Relaxed structures: Sr2HfNbO6

Biaxial strain was applied to Sr2HfNbO6 in the (100) plane. Positive strain is tensile. The atoms and the rest of the lattice relaxed, so that the only stress is the imposed one.

Sr2HfNbO6 (I4/m), relaxed in r2SCAN (VASP):
{"group": "I4/m", "cell": {"a": 5.709, "c": 8.197}, "sites": [["Hf", "2b", 0, 0, 0.5], ["Nb", "2a", 0, 0, 0], ["O", "4e", 0, 0, 0.2479], ["O", "8h", 0.206, 0.7112, 0], ["Sr", "4d", 0, 0.5, 0.25]]}

Sr2HfNbO6 (I4/m), -0.75% biaxial strain in the (100) plane, relaxed in r2SCAN (VASP):
{"group": "C2/m", "cell": {"a": 8.069, "b": 8.136, "c": 5.666, "beta": 134.6}, "sites": [["Hf", "2b", 0, 0.5, 0], ["Nb", "2a", 0, 0, 0], ["O", "4g", 0, 0.2478, 0], ["O", "4i", 0.2069, 0, 0.4958], ["O", "4i", 0.2121, 0.5, 0.9181], ["Sr", "4h", 0, 0.2496, 0.5]]}

Sr2HfNbO6 (I4/m), -0.75% biaxial strain in the (100) plane, relaxed in PBEsol (VASP):
{"group": "C2/m", "cell": {"a": 8.03, "b": 8.107, "c": 5.638, "beta": 134.6}, "sites": [["Hf", "2b", 0, 0.5, 0], ["Nb", "2a", 0, 0, 0], ["O", "4g", 0, 0.2474, 0], ["O", "4i", 0.2039, 0, 0.9127], ["O", "4i", 0.21, 0.5, 0.507], ["Sr", "4h", 0, 0.2496, 0.5]]}

Sr2HfNbO6 (I4/m), -1.5% biaxial strain in the (100) plane, relaxed in r2SCAN (VASP):
{"group": "C2/m", "cell": {"a": 8.066, "b": 8.074, "c": 5.624, "beta": 134.2}, "sites": [["Hf", "2b", 0, 0.5, 0], ["Nb", "2a", 0, 0, 0], ["O", "4g", 0, 0.2477, 0], ["O", "4i", 0.2079, 0, 0.4969], ["O", "4i", 0.2131, 0.5, 0.9192], ["Sr", "4h", 0, 0.2493, 0.5]]}

Sr2HfNbO6 (I4/m), -1.5% biaxial strain in the (100) plane, relaxed in PBEsol (VASP):
{"group": "C2/m", "cell": {"a": 8.027, "b": 8.045, "c": 5.595, "beta": 134.19}, "sites": [["Hf", "2b", 0, 0.5, 0], ["Nb", "2a", 0, 0, 0], ["O", "4g", 0, 0.2473, 0], ["O", "4i", 0.2049, 0, 0.9137], ["O", "4i", 0.2111, 0.5, 0.508], ["Sr", "4h", 0, 0.2493, 0.5]]}

Sr2HfNbO6 (I4/m), -2.25% biaxial strain in the (100) plane, relaxed in r2SCAN (VASP):
{"group": "C2/m", "cell": {"a": 8.064, "b": 8.013, "c": 5.581, "beta": 133.79}, "sites": [["Hf", "2b", 0, 0.5, 0], ["Nb", "2a", 0, 0, 0], ["O", "4g", 0, 0.2476, 0], ["O", "4i", 0.2091, 0, 0.4979], ["O", "4i", 0.2143, 0.5, 0.9206], ["Sr", "4h", 0, 0.249, 0.5]]}

Sr2HfNbO6 (I4/m), -2.25% biaxial strain in the (100) plane, relaxed in PBEsol (VASP):
{"group": "C2/m", "cell": {"a": 8.025, "b": 7.984, "c": 5.553, "beta": 133.78}, "sites": [["Hf", "2b", 0, 0.5, 0], ["Nb", "2a", 0, 0, 0], ["O", "4g", 0, 0.2473, 0], ["O", "4i", 0.2062, 0, 0.915], ["O", "4i", 0.2124, 0.5, 0.509], ["Sr", "4h", 0, 0.249, 0.5]]}

Sr2HfNbO6 (I4/m), -2.25% biaxial strain in the (100) plane, other dimensions held, relaxed in r2SCAN (VASP):
{"group": "C2/m", "cell": {"a": 7.984, "b": 8.013, "c": 5.581, "beta": 134.35}, "sites": [["Hf", "2b", 0, 0.5, 0], ["Nb", "2a", 0, 0, 0], ["O", "4g", 0, 0.2478, 0], ["O", "4i", 0.2042, 0, 0.9117], ["O", "4i", 0.2093, 0.5, 0.5069], ["Sr", "4h", 0, 0.2495, 0.5]]}

Sr2HfNbO6 (I4/m), -2.25% biaxial strain in the (100) plane, other dimensions held, relaxed in PBEsol (VASP):
{"group": "C2/m", "cell": {"a": 7.944, "b": 7.984, "c": 5.553, "beta": 134.35}, "sites": [["Hf", "2b", 0, 0.5, 0], ["Nb", "2a", 0, 0, 0], ["O", "4g", 0, 0.2474, 0], ["O", "4i", 0.2011, 0, 0.9061], ["O", "4i", 0.2071, 0.5, 0.5078], ["Sr", "4h", 0, 0.2495, 0.5]]}
